Relaxed structures: NbAu2

The amount of Zr in NbAu2 was varied, by putting it in place of one Au atom in cells of 48, 27 and 18 atoms. In each cell the atoms and the lattice relaxed.

NbAu2 (P6/mmm), relaxed in rVV10 (Quantum ESPRESSO):
{"group": "P6/mmm", "cell": {"a": 4.728, "c": 2.784}, "sites": [["Au", "2d", "1/3", "2/3", 0.5], ["Nb", "1a", 0, 0, 0]]}

Zr substituting for Au in NbAu2 (P6/mmm), 3.12% Zr, relaxed in r2SCAN (our DFT code):
{"group": "P-6m2", "cell": {"a": 9.346, "c": 11.018}, "sites": [["Au", "1b", 0, 0, 0.5], ["Au", "1e", "2/3", "1/3", 0], ["Au", "1f", "2/3", "1/3", 0.5], ["Au", "2g", 0, 0, 0.248], ["Au", "2i", "2/3", "1/3", 0.2509], ["Au", "3j", 0.1694, 0.3387, 0], ["Au", "3j", 0.5002, 0.0003, 0], ["Au", "3k", 0.0002, 0.5001, 0.5], ["Au", "3k", 0.1665, 0.3331, 0.5], ["Au", "6n", 0.0011, 0.5005, 0.2507], ["Au", "6n", 0.166, 0.332, 0.2493], ["Nb", "2h", "1/3", "2/3", 0.1239], ["Nb", "2h", "1/3", "2/3", 0.3769], ["Nb", "6n", 0.3339, 0.167, 0.3785], ["Nb", "6n", 0.3424, 0.1712, 0.1232], ["Zr", "1a", 0, 0, 0]]}

Zr substituting for Au in NbAu2 (P6/mmm), 3.12% Zr, relaxed in PBEsol (our DFT code):
{"group": "P-6m2", "cell": {"a": 9.265, "c": 10.952}, "sites": [["Au", "1b", 0, 0, 0.5], ["Au", "1e", "2/3", "1/3", 0], ["Au", "1f", "2/3", "1/3", 0.5], ["Au", "2g", 0, 0, 0.2494], ["Au", "2i", "2/3", "1/3", 0.2509], ["Au", "3j", 0.169, 0.3381, 0], ["Au", "3j", 0.5001, 0.0002, 0], ["Au", "3k", 0.0003, 0.5002, 0.5], ["Au", "3k", 0.1665, 0.333, 0.5], ["Au", "6n", 0.0011, 0.5005, 0.2506], ["Au", "6n", 0.166, 0.332, 0.2493], ["Nb", "2h", "1/3", "2/3", 0.1252], ["Nb", "2h", "1/3", "2/3", 0.3758], ["Nb", "6n", 0.3343, 0.1671, 0.3773], ["Nb", "6n", 0.3419, 0.171, 0.1245], ["Zr", "1a", 0, 0, 0]]}

Zr substituting for Au in NbAu2 (P6/mmm), 3.12% Zr, relaxed in r2SCAN+SOC (our DFT code):
{"group": "P-6m2", "cell": {"a": 9.321, "c": 11.01}, "sites": [["Au", "1b", 0, 0, 0.5], ["Au", "1e", "2/3", "1/3", 0], ["Au", "1f", "2/3", "1/3", 0.5], ["Au", "2g", 0, 0, 0.2484], ["Au", "2i", "2/3", "1/3", 0.2511], ["Au", "3j", 0.1694, 0.3388, 0], ["Au", "3j", 0.5002, 0.0004, 0], ["Au", "3k", 0.0002, 0.5001, 0.5], ["Au", "3k", 0.1665, 0.333, 0.5], ["Au", "6n", 0.0012, 0.5006, 0.2508], ["Au", "6n", 0.166, 0.3319, 0.2493], ["Nb", "2h", "1/3", "2/3", 0.1232], ["Nb", "2h", "1/3", "2/3", 0.3774], ["Nb", "6n", 0.334, 0.167, 0.378], ["Nb", "6n", 0.3427, 0.1714, 0.1235], ["Zr", "1a", 0, 0, 0]]}

Zr substituting for Au in NbAu2 (P6/mmm), 3.12% Zr, relaxed in HSE06 (our DFT code):
{"group": "P-6m2", "cell": {"a": 9.345, "c": 10.974}, "sites": [["Au", "1b", 0, 0, 0.5], ["Au", "1e", "2/3", "1/3", 0], ["Au", "1f", "2/3", "1/3", 0.5], ["Au", "2g", 0, 0, 0.247], ["Au", "2i", "2/3", "1/3", 0.2507], ["Au", "3j", 0.1699, 0.3399, 0], ["Au", "3j", 0.5005, 0.001, 0], ["Au", "3k", 0.1668, 0.3335, 0.5], ["Au", "3k", 0.5002, 0.0003, 0.5], ["Au", "6n", 0.0009, 0.5005, 0.2506], ["Au", "6n", 0.166, 0.332, 0.2493], ["Nb", "2h", "1/3", "2/3", 0.1189], ["Nb", "2h", "1/3", "2/3", 0.38], ["Nb", "6n", 0.3331, 0.1665, 0.3812], ["Nb", "6n", 0.3416, 0.1708, 0.1196], ["Zr", "1a", 0, 0, 0]]}

Zr substituting for Au in NbAu2 (P6/mmm), 5.56% Zr, relaxed in r2SCAN (our DFT code):
{"group": "P-62m", "cell": {"a": 8.038, "c": 8.387}, "sites": [["Au", "2d", "1/3", "2/3", 0.5], ["Au", "2e", 0, 0, 0.3328], ["Au", "3g", 0, 0.3162, 0.5], ["Au", "4h", "1/3", "2/3", 0.1688], ["Au", "6i", 0, 0.3091, 0.1659], ["Nb", "3f", 0, 0.6244, 0], ["Nb", "6i", 0, 0.6478, 0.332], ["Zr", "1a", 0, 0, 0]]}

Zr substituting for Au in NbAu2 (P6/mmm), 5.56% Zr, relaxed in PBEsol (our DFT code):
{"group": "P-62m", "cell": {"a": 7.97, "c": 8.326}, "sites": [["Au", "2c", "1/3", "2/3", 0], ["Au", "2e", 0, 0, 0.1672], ["Au", "3f", 0, 0.6848, 0], ["Au", "4h", "1/3", "2/3", 0.3314], ["Au", "6i", 0, 0.6903, 0.3346], ["Nb", "3g", 0, 0.3722, 0.5], ["Nb", "6i", 0, 0.3536, 0.1679], ["Zr", "1b", 0, 0, 0.5]]}

Zr substituting for Au in NbAu2 (P6/mmm), 5.56% Zr, relaxed in r2SCAN+SOC (our DFT code):
{"group": "P-62m", "cell": {"a": 8.013, "c": 8.39}, "sites": [["Au", "2c", "1/3", "2/3", 0], ["Au", "2e", 0, 0, 0.1672], ["Au", "3f", 0, 0.6843, 0], ["Au", "4h", "1/3", "2/3", 0.331], ["Au", "6i", 0, 0.6911, 0.3343], ["Nb", "3g", 0, 0.3761, 0.5], ["Nb", "6i", 0, 0.3529, 0.1681], ["Zr", "1b", 0, 0, 0.5]]}

Zr substituting for Au in NbAu2 (P6/mmm), 5.56% Zr, relaxed in HSE06 (our DFT code):
{"group": "P-62m", "cell": {"a": 8.04, "c": 8.326}, "sites": [["Au", "2c", "1/3", "2/3", 0], ["Au", "2e", 0, 0, 0.1671], ["Au", "3f", 0, 0.6831, 0], ["Au", "4h", "1/3", "2/3", 0.3315], ["Au", "6i", 0, 0.6916, 0.3338], ["Nb", "3g", 0, 0.3792, 0.5], ["Nb", "6i", 0, 0.3513, 0.1682], ["Zr", "1b", 0, 0, 0.5]]}

Zr substituting for Au in NbAu2 (P6/mmm), 8.33% Zr, relaxed in r2SCAN (our DFT code):
{"group": "R32", "cell": {"a": 8.148, "c": 16.556}, "sites": [["Au", "3b", 0, 0, 0.5], ["Au", "6c", 0, 0, 0.165], ["Au", "6c", 0, 0, 0.3336], ["Au", "9d", 0, 0.3362, 0], ["Au", "9e", 0, 0.3354, 0.5], ["Nb", "18f", 0.0007, 0.6581, 0.0814], ["Zr", "3a", 0, 0, 0]]}

Zr substituting for Au in NbAu2 (P6/mmm), 8.33% Zr, relaxed in PBEsol (our DFT code):
{"group": "R32", "cell": {"a": 8.07, "c": 16.472}, "sites": [["Au", "3a", 0, 0, 0], ["Au", "6c", 0, 0, 0.166], ["Au", "6c", 0, 0, 0.3342], ["Au", "9d", 0, 0.3352, 0], ["Au", "9e", 0, 0.3356, 0.5], ["Nb", "18f", 0.0006, 0.6583, 0.5822], ["Zr", "3b", 0, 0, 0.5]]}

Zr substituting for Au in NbAu2 (P6/mmm), 8.33% Zr, relaxed in rVV10 (Quantum ESPRESSO):
{"group": "R32", "cell": {"a": 8.254, "c": 16.814}, "sites": [["Au", "3a", 0, 0, 0], ["Au", "6c", 0, 0, 0.1667], ["Au", "6c", 0, 0, 0.3353], ["Au", "9d", 0, 0.3351, 0], ["Au", "9e", 0, 0.3353, 0.5], ["Nb", "18f", 0.0006, 0.659, 0.5815], ["Zr", "3b", 0, 0, 0.5]]}

Zr substituting for Au in NbAu2 (P6/mmm), 8.33% Zr, relaxed in OFR2 (VASP):
{"group": "R32", "cell": {"a": 8.09, "c": 16.472}, "sites": [["Au", "3b", 0, 0, 0.5], ["Au", "6c", 0, 0, 0.1654], ["Au", "6c", 0, 0, 0.3337], ["Au", "9d", 0, 0.336, 0], ["Au", "9e", 0, 0.3352, 0.5], ["Nb", "18f", 0.0006, 0.6581, 0.0819], ["Zr", "3a", 0, 0, 0]]}

Zr substituting for Au in NbAu2 (P6/mmm), 8.33% Zr, relaxed in r2SCAN+SOC (our DFT code):
{"group": "R32", "cell": {"a": 8.124, "c": 16.547}, "sites": [["Au", "3a", 0, 0, 0], ["Au", "6c", 0, 0, 0.1663], ["Au", "6c", 0, 0, 0.3348], ["Au", "9d", 0, 0.3353, 0], ["Au", "9e", 0, 0.3359, 0.5], ["Nb", "18f", 0.0008, 0.6576, 0.582], ["Zr", "3b", 0, 0, 0.5]]}

Zr substituting for Au in NbAu2 (P6/mmm), 8.33% Zr, relaxed in HSE06 (our DFT code):
{"group": "R32", "cell": {"a": 8.152, "c": 16.459}, "sites": [["Au", "3a", 0, 0, 0], ["Au", "6c", 0, 0, 0.1661], ["Au", "6c", 0, 0, 0.335], ["Au", "9d", 0, 0.3357, 0], ["Au", "9e", 0, 0.3376, 0.5], ["Nb", "18f", 0.0006, 0.6587, 0.5794], ["Zr", "3b", 0, 0, 0.5]]}
